Relaxed structures: K2WAgBr6

In K2WAgBr6, every Br atom was replaced by F, Cl or I. Each began in the structure of K2WAgBr6, and the atoms and the lattice relaxed within its symmetry.

K2WAgI6 (Fm-3m), held on the lattice of K2WAgBr6, relaxed in PBEsol (VASP):
{"group": "Fm-3m", "cell": {"a": 10.57}, "sites": [["Ag", "4b", 0, 0, 0.5], ["I", "24e", 0, 0, 0.2469], ["K", "8c", 0.25, 0.25, 0.25], ["W", "4a", 0, 0, 0]]}
